Relaxed structures: TiAg

The outermost plane of Ag on both faces of a (101) film of TiAg was replaced by Cu, Cd or Au. The film has 20 atoms in its cell. They relaxed, at the in-plane lattice that an earlier step gave it.

A (101) film of TiAg, about 14 Å thick, relaxed in PBEsol:
20
Lattice="8.572 0 0 0 2.8674 0 0 0 25.8481" pbc="T T F"
Ag 2.789 1.434 6.543
Ti 0.411 0 7.235
Ti 6.789 1.434 7.922
Ag 4.341 0 8.459
Ag 1.899 1.434 9.233
Ti 8.053 0 9.892
Ti 5.78 1.434 10.558
Ag 3.355 0 11.23
Ag 0.926 1.434 11.927
Ti 7.062 0 12.566
Ti 4.807 1.434 13.282
Ag 2.371 0 13.922
Ag 8.514 1.434 14.619
Ti 6.089 0 15.29
Ti 3.816 1.434 15.956
Ag 1.398 0 16.616
Ag 7.528 1.434 17.389
Ti 5.08 0 17.926
Ti 2.886 1.434 18.613
Ag 0.508 0 19.305

A (101) film of TiAg, about 14 Å thick, relaxed in r2SCAN:
20
Lattice="8.572 0 0 0 2.8674 0 0 0 25.8481" pbc="T T F"
Ag 2.795 1.434 6.404
Ti 0.393 0 7.13
Ti 6.782 1.434 7.835
Ag 4.334 0 8.368
Ag 1.9 1.434 9.158
Ti 8.046 0 9.837
Ti 5.777 1.434 10.521
Ag 3.351 0 11.197
Ag 0.928 1.434 11.908
Ti 7.06 0 12.556
Ti 4.809 1.434 13.293
Ag 2.369 0 13.94
Ag 8.518 1.434 14.651
Ti 6.092 0 15.327
Ti 3.823 1.434 16.011
Ag 1.397 0 16.69
Ag 7.535 1.434 17.48
Ti 5.086 0 18.013
Ti 2.904 1.434 18.718
Ag 0.502 0 19.444

A (101) film of TiAg, about 14 Å thick, with Cu for the outermost Ag, relaxed in PBEsol:
20
Lattice="8.572 0 0 0 2.8674 0 0 0 25.7637" pbc="T T F"
Cu 2.686 1.434 6.761
Ti 0.49 0 7.202
Ti 6.817 1.434 7.869
Ag 4.329 0 8.345
Ag 1.918 1.434 9.244
Ti 8.054 0 9.847
Ti 5.775 1.434 10.488
Ag 3.381 0 11.205
Ag 0.926 1.434 11.889
Ti 7.053 0 12.51
Ti 4.816 1.434 13.253
Ag 2.371 0 13.875
Ag 8.488 1.434 14.559
Ti 6.094 0 15.276
Ti 3.815 1.434 15.917
Ag 1.379 0 16.519
Ag 7.54 1.434 17.418
Ti 5.052 0 17.895
Ti 2.807 1.434 18.561
Cu 0.61 0 19.002

A (101) film of TiAg, about 14 Å thick, with Cu for the outermost Ag, relaxed in r2SCAN:
20
Lattice="8.572 0 0 0 2.8674 0 0 0 25.7637" pbc="T T F"
Cu 2.678 1.434 6.65
Ti 0.471 0 7.1
Ti 6.807 1.434 7.785
Ag 4.323 0 8.252
Ag 1.921 1.434 9.174
Ti 8.046 0 9.792
Ti 5.771 1.434 10.453
Ag 3.375 0 11.178
Ag 0.929 1.434 11.867
Ti 7.052 0 12.499
Ti 4.817 1.434 13.264
Ag 2.368 0 13.897
Ag 8.494 1.434 14.585
Ti 6.098 0 15.31
Ti 3.822 1.434 15.971
Ag 1.376 0 16.589
Ag 7.546 1.434 17.512
Ti 5.062 0 17.979
Ti 2.826 1.434 18.664
Cu 0.619 0 19.114

A (101) film of TiAg, about 14 Å thick, with Cd for the outermost Ag, relaxed in PBEsol:
20
Lattice="8.572 0 0 0 2.8674 0 0 0 25.7637" pbc="T T F"
Cd 2.898 1.434 6.395
Ti 0.369 0 7.182
Ti 6.757 1.434 7.868
Ag 4.352 0 8.425
Ag 1.886 1.434 9.172
Ti 8.041 0 9.844
Ti 5.779 1.434 10.533
Ag 3.348 0 11.17
Ag 0.923 1.434 11.882
Ti 7.063 0 12.531
Ti 4.806 1.434 13.232
Ag 2.373 0 13.881
Ag 8.521 1.434 14.594
Ti 6.09 0 15.231
Ti 3.828 1.434 15.92
Ag 1.411 0 16.592
Ag 7.516 1.434 17.339
Ti 5.112 0 17.896
Ti 2.928 1.434 18.582
Cd 0.399 0 19.369

A (101) film of TiAg, about 14 Å thick, with Cd for the outermost Ag, relaxed in r2SCAN:
20
Lattice="8.572 0 0 0 2.8674 0 0 0 25.7637" pbc="T T F"
Cd 2.93 1.434 6.266
Ti 0.367 0 7.076
Ti 6.754 1.434 7.765
Ag 4.358 0 8.342
Ag 1.891 1.434 9.104
Ti 8.03 0 9.784
Ti 5.776 1.434 10.5
Ag 3.348 0 11.141
Ag 0.926 1.434 11.861
Ti 7.062 0 12.518
Ti 4.807 1.434 13.246
Ag 2.371 0 13.903
Ag 8.521 1.434 14.623
Ti 6.093 0 15.264
Ti 3.839 1.434 15.98
Ag 1.406 0 16.659
Ag 7.511 1.434 17.422
Ti 5.115 0 17.999
Ti 2.93 1.434 18.687
Cd 0.367 0 19.498

A (101) film of TiAg, about 14 Å thick, with Au for the outermost Ag, relaxed in PBEsol:
20
Lattice="8.572 0 0 0 2.8674 0 0 0 25.7637" pbc="T T F"
Au 2.678 1.434 6.487
Ti 0.477 0 7.202
Ti 6.823 1.434 7.869
Ag 4.343 0 8.373
Ag 1.912 1.434 9.244
Ti 8.054 0 9.847
Ti 5.773 1.434 10.49
Ag 3.375 0 11.201
Ag 0.921 1.434 11.892
Ti 7.053 0 12.51
Ti 4.816 1.434 13.254
Ag 2.375 0 13.871
Ag 8.494 1.434 14.563
Ti 6.096 0 15.274
Ti 3.814 1.434 15.917
Ag 1.385 0 16.52
Ag 7.525 1.434 17.391
Ti 5.046 0 17.895
Ti 2.819 1.434 18.562
Au 0.618 0 19.277

A (101) film of TiAg, about 14 Å thick, with Au for the outermost Ag, relaxed in r2SCAN:
20
Lattice="8.572 0 0 0 2.8674 0 0 0 25.7637" pbc="T T F"
Au 2.66 1.434 6.34
Ti 0.457 0 7.105
Ti 6.815 1.434 7.781
Ag 4.333 0 8.278
Ag 1.916 1.434 9.177
Ti 8.048 0 9.792
Ti 5.768 1.434 10.45
Ag 3.372 0 11.175
Ag 0.924 1.434 11.873
Ti 7.051 0 12.497
Ti 4.818 1.434 13.267
Ag 2.373 0 13.891
Ag 8.497 1.434 14.589
Ti 6.1 0 15.314
Ti 3.821 1.434 15.972
Ag 1.381 0 16.586
Ag 7.536 1.434 17.486
Ti 5.054 0 17.982
Ti 2.84 1.434 18.658
Au 0.637 0 19.423
